Relaxed structures: SnGe3Si3

In SnGe3Si3, one Si atom in 18 (site 5 of 6) was replaced by Al, P or Mn. All runs used one cell of 42 atoms, in which the atoms and the lattice relaxed.

SnGe3Si3 (Cm), relaxed in r2SCAN:
{"group": "Cm", "cell": {"a": 6.976, "b": 4.024, "c": 23.186, "beta": 95.74}, "sites": [["Ge", "2a", 0.0308, 0.5, 0.5921], ["Ge", "2a", 0.1808, 0.5, 0.0425], ["Ge", "2a", 0.2164, 0.5, 0.1494], ["Ge", "2a", 0.251, 0, 0.7519], ["Ge", "2a", 0.3183, 0.5, 0.4549], ["Ge", "2a", 0.4289, 0, 0.2866], ["Si", "2a", 0.0029, 0, 0.0094], ["Si", "2a", 0.1067, 0, 0.3199], ["Si", "2a", 0.1405, 0, 0.4216], ["Si", "2a", 0.353, 0.5, 0.5591], ["Si", "2a", 0.3941, 0, 0.1824], ["Si", "2a", 0.4694, 0.5, 0.908], ["Sn", "2a", 0.0689, 0.5, 0.7068], ["Sn", "2a", 0.2883, 0, 0.8654]]}

SnGe3Si3 (Cm), relaxed in PBEsol:
{"group": "Cm", "cell": {"a": 6.976, "b": 4.023, "c": 23.104, "beta": 95.75}, "sites": [["Ge", "2a", 0.0303, 0.5, 0.5904], ["Ge", "2a", 0.1809, 0.5, 0.0432], ["Ge", "2a", 0.2167, 0.5, 0.1503], ["Ge", "2a", 0.2511, 0, 0.7523], ["Ge", "2a", 0.318, 0.5, 0.4538], ["Ge", "2a", 0.429, 0, 0.287], ["Si", "2a", 0.0032, 0, 0.0107], ["Si", "2a", 0.1067, 0, 0.3197], ["Si", "2a", 0.1405, 0, 0.4215], ["Si", "2a", 0.3528, 0.5, 0.5584], ["Si", "2a", 0.3942, 0, 0.1825], ["Si", "2a", 0.4697, 0.5, 0.909], ["Sn", "2a", 0.0683, 0.5, 0.7053], ["Sn", "2a", 0.2885, 0, 0.8659]]}

SnGe3Si3 (Cm), relaxed in r2SCAN+rVV10:
{"group": "Cm", "cell": {"a": 6.956, "b": 4.012, "c": 23.122, "beta": 95.74}, "sites": [["Ge", "2a", 0.0308, 0.5, 0.5921], ["Ge", "2a", 0.1807, 0.5, 0.0425], ["Ge", "2a", 0.2164, 0.5, 0.1494], ["Ge", "2a", 0.251, 0, 0.7519], ["Ge", "2a", 0.3183, 0.5, 0.4549], ["Ge", "2a", 0.4289, 0, 0.2866], ["Si", "2a", 0.0029, 0, 0.0094], ["Si", "2a", 0.1067, 0, 0.3198], ["Si", "2a", 0.1405, 0, 0.4217], ["Si", "2a", 0.3531, 0.5, 0.5592], ["Si", "2a", 0.3941, 0, 0.1823], ["Si", "2a", 0.4694, 0.5, 0.9079], ["Sn", "2a", 0.0689, 0.5, 0.7067], ["Sn", "2a", 0.2882, 0, 0.8653]]}

SnGe3Si3 (started in Cm), relaxed in HSE06:
{"group": "R3m", "cell": {"a": 4.028, "c": 69.253}, "sites": [["Ge", "3a", 0, 0, 0.1816], ["Ge", "3a", 0, 0, 0.2836], ["Ge", "3a", 0, 0, 0.3193], ["Ge", "3a", 0, 0, 0.4691], ["Ge", "3a", 0, 0, 0.5711], ["Ge", "3a", 0, 0, 0.7494], ["Si", "3a", 0, 0, 0.0308], ["Si", "3a", 0, 0, 0.1468], ["Si", "3a", 0, 0, 0.6059], ["Si", "3a", 0, 0, 0.8594], ["Si", "3a", 0, 0, 0.8933], ["Si", "3a", 0, 0, 0.997], ["Sn", "3a", 0, 0, 0.4309], ["Sn", "3a", 0, 0, 0.7115]]}

SnGe3Si3 (Cm), relaxed in HISS:
{"group": "Cm", "cell": {"a": 6.938, "b": 4.006, "c": 23.068, "beta": 95.76}, "sites": [["Ge", "2a", 0.031, 0.5, 0.5928], ["Ge", "2a", 0.1807, 0.5, 0.0422], ["Ge", "2a", 0.2164, 0.5, 0.149], ["Ge", "2a", 0.2505, 0, 0.7517], ["Ge", "2a", 0.3184, 0.5, 0.4553], ["Ge", "2a", 0.4289, 0, 0.2866], ["Si", "2a", 0.003, 0, 0.009], ["Si", "2a", 0.1066, 0, 0.3199], ["Si", "2a", 0.1406, 0, 0.4219], ["Si", "2a", 0.3533, 0.5, 0.5597], ["Si", "2a", 0.3941, 0, 0.1822], ["Si", "2a", 0.4691, 0.5, 0.9072], ["Sn", "2a", 0.069, 0.5, 0.7073], ["Sn", "2a", 0.2884, 0, 0.8651]]}

Al substituting for Si (site 5 of 6) in SnGe3Si3 (Cm), 1 in 18, relaxed in r2SCAN:
42
Lattice="-6.0447 -3.4899 0.0169 6.0438 -3.4883 -0.0084 1.9665 1.1353 23.0909" pbc="T T T"
Si -2.016 -3.49 2.114
Si 2.011 -3.491 2.124
Si -0.003 -0.002 2.124
Sn -4.022 -2.33 3.117
Sn -0.003 -2.328 3.113
Sn 4.03 -2.317 3.1
Ge -4.025 -2.346 5.732
Ge -0.032 -2.344 5.73
Ge 4.015 -2.312 5.715
Sn 0.016 -4.672 6.818
Sn 4.02 -4.627 6.81
Sn 1.988 -1.178 6.815
Ge 4.006 -4.613 9.447
Ge 0.021 -4.692 9.455
Ge 1.944 -1.204 9.455
Si 1.994 -3.503 10.145
Si 6.022 -3.499 10.137
Al -2.033 -3.5 10.158
Ge -2.051 -3.51 12.636
Ge 1.983 -3.508 12.579
Ge 6.011 -3.506 12.57
Si -4.056 -2.346 13.371
Si -0.033 -2.345 13.356
Si 3.999 -2.338 13.354
Si 1.967 -5.833 15.714
Si 3.991 -2.357 15.706
Si -0.033 -2.345 15.709
Ge -0.041 -4.67 16.479
Ge -2.051 -1.19 16.479
Ge 1.982 -1.181 16.469
Si -0.047 -4.675 18.887
Si -2.058 -1.192 18.887
Si 1.972 -1.187 18.879
Ge 1.974 -3.514 19.637
Ge 6.002 -3.511 19.628
Ge -2.058 -3.514 19.653
Ge -2.062 -3.516 22.122
Ge 1.971 -3.516 22.107
Ge 5.999 -3.512 22.099
Si -4.073 -2.351 22.887
Si 3.986 -2.351 22.87
Si -0.041 -2.35 22.866

Al substituting for Si (site 5 of 6) in SnGe3Si3 (Cm), 1 in 18, relaxed in PBEsol:
42
Lattice="-6.0343 -3.4839 0.0164 6.0331 -3.4818 -0.0082 1.9644 1.1341 23.0451" pbc="T T T"
Si -2.013 -3.484 2.104
Si 2.006 -3.485 2.118
Si -0.005 -0.002 2.118
Sn -4.016 -2.328 3.11
Sn -0.006 -2.325 3.106
Sn 4.021 -2.312 3.094
Ge -4.015 -2.344 5.72
Ge -0.034 -2.342 5.718
Ge 4.007 -2.303 5.704
Sn 0.019 -4.665 6.811
Sn 4.013 -4.615 6.803
Sn 1.98 -1.178 6.811
Ge 0.023 -4.684 9.443
Ge 3.999 -4.602 9.435
Ge 1.94 -1.202 9.444
Al -2.03 -3.494 10.136
Si 1.991 -3.496 10.128
Si 6.011 -3.492 10.12
Ge 6.003 -3.498 12.548
Ge -2.045 -3.502 12.613
Ge 1.981 -3.501 12.556
Si -4.048 -2.341 13.343
Si -0.031 -2.34 13.328
Si 3.994 -2.334 13.327
Si 1.966 -5.82 15.682
Si 3.986 -2.352 15.674
Si -0.029 -2.339 15.677
Ge -0.04 -4.66 16.441
Ge -2.045 -1.187 16.441
Ge 1.981 -1.178 16.432
Si -0.046 -4.665 18.848
Si -2.052 -1.19 18.848
Si 1.97 -1.184 18.839
Ge -2.053 -3.507 19.612
Ge 1.972 -3.507 19.593
Ge 5.993 -3.503 19.585
Ge -2.058 -3.51 22.078
Ge 1.969 -3.509 22.062
Ge 5.989 -3.505 22.054
Si -4.066 -2.347 22.839
Si -0.041 -2.345 22.815
Si 3.979 -2.346 22.823

Al substituting for Si (site 5 of 6) in SnGe3Si3 (Cm), 1 in 18, relaxed in r2SCAN+rVV10:
42
Lattice="-6.0271 -3.4797 0.0173 6.0261 -3.478 -0.0087 1.9594 1.1312 23.0258" pbc="T T T"
Si -2.01 -3.479 2.107
Si 2.005 -3.48 2.118
Si -0.003 -0.002 2.118
Sn -4.01 -2.324 3.112
Sn -0.003 -2.321 3.108
Sn 4.018 -2.31 3.095
Ge -4.013 -2.34 5.716
Ge -0.032 -2.338 5.714
Ge 4.002 -2.304 5.699
Sn 0.016 -4.659 6.801
Sn 4.008 -4.613 6.793
Sn 1.981 -1.175 6.799
Ge 0.021 -4.679 9.429
Ge 3.993 -4.599 9.42
Ge 1.937 -1.201 9.429
Al -2.028 -3.49 10.127
Si 1.988 -3.493 10.116
Si 6.003 -3.489 10.107
Ge 1.976 -3.499 12.543
Ge 5.993 -3.496 12.534
Ge -2.046 -3.5 12.6
Si -4.045 -2.34 13.332
Si -0.034 -2.338 13.316
Si 3.987 -2.332 13.315
Si 1.96 -5.816 15.671
Si 3.978 -2.351 15.662
Si -0.033 -2.338 15.665
Ge -0.043 -4.656 16.432
Ge -2.046 -1.187 16.432
Ge 1.976 -1.178 16.422
Si -0.048 -4.662 18.835
Si -2.053 -1.19 18.835
Si 1.965 -1.185 18.826
Ge -2.053 -3.504 19.598
Ge 1.967 -3.504 19.581
Ge 5.983 -3.501 19.572
Ge 1.964 -3.506 22.044
Ge 5.98 -3.502 22.035
Ge -2.057 -3.507 22.059
Si -4.063 -2.345 22.822
Si -0.042 -2.343 22.799
Si 3.973 -2.345 22.804

Al substituting for Si (site 5 of 6) in SnGe3Si3 (Cm), 1 in 18, relaxed in HSE06:
42
Lattice="-6.0403 -3.4874 -0.0002 6.0407 -3.4881 0.0001 2.0141 1.1629 23.1654" pbc="T T T"
Si -2.014 -3.488 2.1
Si 2.013 -3.489 2.119
Si -0.001 0 2.119
Sn -4.021 -2.329 3.102
Sn -0.007 -2.329 3.101
Sn 4.026 -2.318 3.102
Ge -4.003 -2.337 5.717
Ge -0.021 -2.337 5.717
Ge 4.028 -2.298 5.718
Sn 0.029 -4.665 6.849
Sn 4.029 -4.618 6.849
Sn 1.987 -1.178 6.85
Ge 0.048 -4.677 9.484
Ge 4.028 -4.596 9.484
Ge 1.967 -1.189 9.485
Al -2.012 -3.487 10.199
Si 2.015 -3.487 10.192
Si 0.001 0.001 10.192
Ge 2.014 -3.488 12.627
Ge 0 0 12.627
Ge -2.013 -3.488 12.672
Si -4.023 -2.327 13.409
Si -0.004 -2.327 13.408
Si 4.027 -2.321 13.409
Si 2.005 -5.808 15.76
Si 0.009 -2.32 15.759
Si 4.027 -2.335 15.76
Ge -0.004 -4.647 16.525
Ge -2.013 -1.168 16.525
Ge 2.019 -1.16 16.525
Si -0.002 -4.648 18.936
Si -2.013 -1.166 18.936
Si 2.016 -1.161 18.936
Ge -2.014 -3.488 19.702
Ge 2.015 -3.488 19.695
Ge 6.041 -3.487 19.695
Ge -2.014 -3.488 22.172
Ge 2.016 -3.489 22.167
Ge 6.041 -3.486 22.167
Si -4.027 -2.324 22.939
Si 0.001 -2.325 22.925
Si 4.028 -2.326 22.939

P substituting for Si (site 5 of 6) in SnGe3Si3 (Cm), 1 in 18, relaxed in r2SCAN:
42
Lattice="-6.0648 -3.5015 0.0044 6.0608 -3.4946 -0.0022 2.0088 1.1598 22.9569" pbc="T T T"
Si -2.022 -3.499 2.119
Si 2.02 -3.495 2.112
Si 0.002 0 2.112
Sn 2.017 -5.827 3.083
Sn 0.001 -2.331 3.084
Sn 4.042 -2.332 3.081
Ge 2.009 -5.825 5.71
Ge 0.005 -2.328 5.711
Ge 4.04 -2.34 5.708
Sn -0.016 -4.66 6.738
Sn -2.024 -1.181 6.738
Sn 2.03 -1.159 6.735
Ge 0.017 -4.68 9.383
Ge 4.035 -4.637 9.381
Ge 1.991 -1.182 9.379
P -2.039 -3.508 10.11
Si 6.055 -3.495 10.149
Si 2.016 -3.502 10.151
Ge -2.033 -3.505 12.516
Ge 2.012 -3.502 12.538
Ge 6.053 -3.498 12.536
Si 2.003 -5.831 13.27
Si -0.007 -2.335 13.268
Si 4.032 -2.341 13.268
Si -4.044 -2.346 15.62
Si -0.02 -2.343 15.617
Si 4.031 -2.325 15.616
Ge -0.01 -4.672 16.366
Ge 4.029 -4.664 16.364
Ge 2.006 -1.173 16.363
Si -0.011 -4.672 18.771
Si 4.028 -4.665 18.769
Si 2.007 -1.173 18.768
Ge -2.035 -3.506 19.508
Ge 2.007 -3.503 19.512
Ge -0.011 -0.007 19.512
Ge -2.035 -3.506 21.976
Ge 2.007 -3.504 21.979
Ge -0.012 -0.007 21.979
Si -4.056 -2.342 22.733
Si -0.015 -2.34 22.733
Si 4.028 -2.337 22.729

P substituting for Si (site 5 of 6) in SnGe3Si3 (Cm), 1 in 18, relaxed in PBEsol:
42
Lattice="-6.0574 -3.4972 0.0044 6.0526 -3.489 -0.0022 2.0063 1.1583 22.9027" pbc="T T T"
Si -2.02 -3.494 2.11
Si 2.018 -3.49 2.101
Si 0.003 0.001 2.101
Sn 2.012 -5.818 3.073
Sn 0 -2.328 3.073
Sn 4.036 -2.329 3.07
Ge 2.005 -5.815 5.694
Ge 0.007 -2.324 5.694
Ge 4.036 -2.337 5.692
Sn -0.018 -4.652 6.728
Sn -2.021 -1.181 6.728
Sn 2.029 -1.156 6.724
Ge 0.011 -4.67 9.366
Ge 4.029 -4.636 9.364
Ge 1.991 -1.178 9.362
P -2.034 -3.502 10.087
Si 2.012 -3.497 10.134
Si 6.046 -3.49 10.132
Ge -2.03 -3.5 12.49
Ge 2.009 -3.496 12.52
Ge -0.008 -0.004 12.52
Si 2.001 -5.823 13.238
Si -0.007 -2.332 13.237
Si 4.026 -2.336 13.236
Si -4.037 -2.343 15.584
Si -0.022 -2.34 15.581
Si 4.026 -2.319 15.58
Ge -0.009 -4.666 16.324
Ge 4.023 -4.656 16.322
Ge 2.003 -1.171 16.321
Si -0.011 -4.666 18.727
Si 4.022 -4.657 18.725
Si 2.004 -1.171 18.724
Ge -2.032 -3.501 19.456
Ge 2.004 -3.498 19.464
Ge -0.011 -0.007 19.464
Ge -2.034 -3.502 21.924
Ge 2.003 -3.499 21.929
Ge -0.013 -0.008 21.929
Si -4.051 -2.339 22.672
Si -0.017 -2.337 22.673
Si 4.022 -2.333 22.667

P substituting for Si (site 5 of 6) in SnGe3Si3 (Cm), 1 in 18, relaxed in r2SCAN+rVV10:
42
Lattice="-6.0474 -3.4915 0.0047 6.0432 -3.4841 -0.0023 2.0022 1.156 22.8844" pbc="T T T"
Si -2.016 -3.489 2.114
Si 2.014 -3.485 2.106
Si 0.002 0 2.106
Sn 2.01 -5.809 3.077
Sn 0.001 -2.324 3.078
Sn 4.03 -2.325 3.075
Ge 2.002 -5.807 5.693
Ge 0.005 -2.321 5.694
Ge 4.028 -2.333 5.691
Sn -0.017 -4.645 6.721
Sn -2.018 -1.179 6.721
Sn 2.025 -1.155 6.717
Ge 0.014 -4.665 9.354
Ge 4.023 -4.625 9.352
Ge 1.986 -1.178 9.351
P -2.033 -3.498 10.076
Si 2.009 -3.492 10.118
Si 6.037 -3.485 10.116
Ge -2.027 -3.495 12.475
Ge 2.005 -3.492 12.499
Ge -0.008 -0.004 12.499
Si 1.997 -5.814 13.225
Si -0.007 -2.329 13.223
Si 4.02 -2.334 13.223
Si -4.032 -2.339 15.571
Si -0.021 -2.337 15.567
Si 4.018 -2.318 15.566
Ge -0.01 -4.659 16.313
Ge 4.016 -4.65 16.311
Ge 1.999 -1.17 16.31
Si -0.012 -4.659 18.712
Si 4.016 -4.651 18.71
Si 2 -1.169 18.709
Ge -2.03 -3.496 19.445
Ge 2.001 -3.493 19.45
Ge -0.012 -0.007 19.45
Ge -2.03 -3.497 21.906
Ge 2 -3.494 21.909
Ge -0.013 -0.008 21.909
Si -4.045 -2.335 22.659
Si -0.016 -2.334 22.66
Si 4.015 -2.33 22.654

Mn substituting for Si (site 5 of 6) in SnGe3Si3 (Cm), 1 in 18, spin-polarized, relaxed in r2SCAN:
42
Lattice="-6.049 -3.4924 -0.0188 6.0492 -3.4928 0.0094 2.0699 1.1951 23.0637" pbc="T T T"
Si -2.035 -3.504 2.103
Si 2.005 -3.499 2.125
Si -0.011 -0.006 2.125
Sn -4.044 -2.336 3.106
Sn -0.024 -2.342 3.099
Sn 4.02 -2.335 3.125
Ge -0.051 -2.358 5.71
Ge -4.039 -2.34 5.723
Ge 4.02 -2.328 5.742
Sn -0.01 -4.671 6.835
Sn 4.016 -4.659 6.844
Sn 1.966 -1.193 6.791
Ge 1.967 -1.193 9.413
Ge 0.074 -4.696 9.481
Ge 4.036 -4.574 9.491
Mn -2.014 -3.491 10.056
Si 2.026 -3.464 10.147
Si 0.03 -0.006 10.147
Ge -1.924 -3.439 12.548
Ge 2.08 -3.449 12.558
Ge 0.07 0.033 12.558
Si -3.956 -2.291 13.295
Si 0.07 -2.288 13.334
Si 4.103 -2.281 13.314
Si -3.968 -2.294 15.649
Si 0.063 -2.292 15.678
Si 4.095 -2.29 15.668
Ge 0.06 -4.623 16.427
Ge 4.092 -4.622 16.436
Ge 2.081 -1.127 16.439
Si 0.055 -4.626 18.835
Si 4.087 -4.625 18.844
Si 2.072 -1.132 18.845
Ge -1.963 -3.462 19.592
Ge 2.07 -3.462 19.602
Ge 0.054 0.031 19.602
Ge -1.97 -3.466 22.06
Ge 2.064 -3.466 22.072
Ge 0.047 0.028 22.072
Si -3.987 -2.302 22.827
Si 0.043 -2.304 22.828
Si 4.079 -2.302 22.845

Mn substituting for Si (site 5 of 6) in SnGe3Si3 (Cm), 1 in 18, spin-polarized, relaxed in PBEsol:
42
Lattice="-6.0342 -3.4839 -0.0228 6.034 -3.4835 0.0114 2.0765 1.1988 22.9687" pbc="T T T"
Si -2.037 -3.499 2.103
Si 1.999 -3.491 2.12
Si -0.012 -0.007 2.12
Sn 1.994 -5.812 3.117
Sn -0.028 -2.338 3.092
Sn 4.009 -2.334 3.128
Ge 1.99 -5.814 5.729
Ge -0.066 -2.36 5.696
Ge 4.005 -2.336 5.741
Sn -0.029 -4.658 6.846
Sn -2.037 -1.18 6.846
Sn 1.952 -1.195 6.776
Ge 1.999 -1.168 9.395
Ge 0.052 -4.661 9.495
Ge 4.035 -4.592 9.506
Mn -2.003 -3.479 9.965
Si 2.03 -3.445 10.111
Si 0.043 -0.003 10.111
Ge -1.9 -3.419 12.403
Ge 2.091 -3.429 12.511
Ge 0.087 0.042 12.511
Si -3.921 -2.281 13.212
Si 4.11 -2.255 13.235
Si 0.078 -2.278 13.26
Si -3.94 -2.284 15.563
Si 0.07 -2.282 15.599
Si 4.098 -2.269 15.585
Ge 0.076 -4.608 16.339
Ge 4.093 -4.597 16.351
Ge 2.086 -1.118 16.353
Si 0.068 -4.609 18.745
Si 4.088 -4.604 18.757
Si 2.077 -1.123 18.757
Ge -1.947 -3.447 19.495
Ge 2.075 -3.446 19.514
Ge 0.065 0.036 19.514
Ge -1.956 -3.452 21.963
Ge 2.068 -3.45 21.982
Ge 0.057 0.032 21.982
Si -3.967 -2.291 22.727
Si 0.05 -2.293 22.736
Si 4.078 -2.29 22.75

Mn substituting for Si (site 5 of 6) in SnGe3Si3 (Cm), 1 in 18, spin-polarized, relaxed in r2SCAN+rVV10:
42
Lattice="-6.0312 -3.4821 -0.0196 6.0312 -3.4822 0.0098 2.0663 1.193 22.9923" pbc="T T T"
Si -2.031 -3.494 2.097
Si 1.999 -3.489 2.119
Si -0.012 -0.006 2.119
Sn -4.034 -2.329 3.102
Sn -0.025 -2.336 3.093
Sn 4.008 -2.329 3.122
Ge -0.055 -2.353 5.694
Ge -4.031 -2.333 5.709
Ge 4.005 -2.324 5.728
Sn -0.014 -4.657 6.82
Sn 4.001 -4.648 6.83
Sn 1.957 -1.192 6.772
Ge 1.965 -1.187 9.385
Ge 0.075 -4.68 9.457
Ge 4.026 -4.559 9.466
Mn -2.006 -3.48 10.016
Si 2.022 -3.452 10.115
Si 0.032 -0.005 10.115
Ge -1.915 -3.427 12.498
Ge 2.077 -3.436 12.519
Ge 0.073 0.035 12.519
Si -3.94 -2.283 13.248
Si 0.073 -2.279 13.289
Si 4.094 -2.271 13.268
Si -3.953 -2.286 15.598
Si 0.065 -2.284 15.629
Si 4.086 -2.28 15.618
Ge 0.063 -4.608 16.374
Ge 4.082 -4.605 16.383
Ge 2.078 -1.122 16.386
Si 0.058 -4.611 18.776
Si 4.077 -4.609 18.786
Si 2.069 -1.127 18.787
Ge -1.955 -3.45 19.529
Ge 2.066 -3.45 19.541
Ge 0.056 0.032 19.541
Ge -1.963 -3.455 21.99
Ge 2.06 -3.454 22.003
Ge 0.049 0.029 22.003
Si -3.973 -2.294 22.754
Si 0.045 -2.296 22.756
Si 4.069 -2.294 22.773
